Relaxed structures: TmNiSb

One point defect at a time was put into TmNiSb: Sb-on-Ni antisite; Sb vacancy; Tm vacancy. The perfect cell has 24 atoms. Its lattice was held, and the atoms relaxed.

A neutral Sb-on-Ni antisite in TmNiSb (F-43m), 24-atom cell, spin-polarized, relaxed in PBEsol:
{"group": "F-43m", "cell": {"a": 12.512}, "sites": [["Ni", "4c", 0.25, 0.25, 0.25], ["Ni", "24f", 0, 0, 0.2469], ["Sb", "4d", 0.25, 0.25, 0.75], ["Sb", "16e", 0.1113, 0.1113, 0.8887], ["Sb", "16e", 0.1257, 0.1257, 0.3743], ["Tm", "16e", 0.1174, 0.1174, 0.6174], ["Tm", "16e", 0.1295, 0.1295, 0.1295]]}
